Computed properties of RbKZnTe (F-43m)

RbKZnTe was modelled from RbKHgTe (F-43m) by replacing Hg by Zn.

Method
PBEsol: plane-wave DFT (Quantum ESPRESSO), gave the structure
HSE06: hybrid DFT (VASP), relaxed for itself
PET-MAD-S 1.6: machine-learned potential, relaxed for itself
r2SCAN: meta-GGA DFT (GPAW), relaxed for itself

Computing times, on virtual CPUs of a shared AMD EPYC server
Method | k-points | One run
PBEsol (Quantum ESPRESSO) | 6×6×6 | 2.3 min on 1 CPU
r2SCAN (GPAW) | 6×6×6 | not given
MGGAC (VASP) | 6×6×6 | not given
RS-DDH (VASP) | 3×3×3 | not given
HSE06 (VASP) | 3×3×3 | not given
PET-MAD-S 1.6 | n/a | under 1 s on 1 CPU
One run is the wall time to compute the 4-atom cell from scratch, at fixed geometry with those k-points, plus any analysis of its bands, orbitals and charges, which differs between methods. One run of RS-DDH (VASP) leaves out the run for its permittivity. Semilocal runs correct the energies, forces and stresses of HSE06 (VASP) for a coarse k-mesh, and a single run's time leaves them out.

Spin-orbit coupling is left out of the properties listed below, though the crystal holds Te. The HSE06 k-mesh is coarse, which can put its gap about 0.05 eV off.

Structure
Cubic, F-43m (No. 216), with a = 8.256 Å
K 4b (0, 0, 1/2)
Rb 4a (0, 0, 0)
Te 4d (1/4, 1/4, 3/4)
Zn 4c (1/4, 1/4, 1/4)

Properties
Property | Method and value
Band gap (eV) | PBEsol gives 1.70, HSE06 gives 2.28, r2SCAN gives 2.06
Formation energy (eV/atom) | PBEsol gives −0.469, HSE06 gives −0.593, PET-MAD-S 1.6 gives −0.639, r2SCAN gives −0.632
Volume per atom (Å³) | PBEsol gives 35.18, HSE06 gives 38.25, PET-MAD-S 1.6 gives 37.46, r2SCAN gives 37.47
Mean static permittivity | PBEsol gives 15.2
Bulk modulus (GPa) | PBEsol gives 16, HSE06 gives 14, PET-MAD-S 1.6 gives 16, r2SCAN gives 15
Harmonic-mean electron mass (m_e) | PBEsol gives 0.380, HSE06 gives 0.384, r2SCAN gives 0.416
Harmonic-mean hole mass (m_e) | PBEsol gives 0.50, HSE06 gives 0.56, r2SCAN gives 0.59
Mean electronic permittivity | PBEsol gives 7.10

In PBEsol the gap is direct; the valence edge is mainly Te p and Zn s.

Stability
At 0 K, PBEsol finds no imaginary vibration at the zone centre, though PET-MAD-S 1.6 finds a vibration that is very soft or unstable.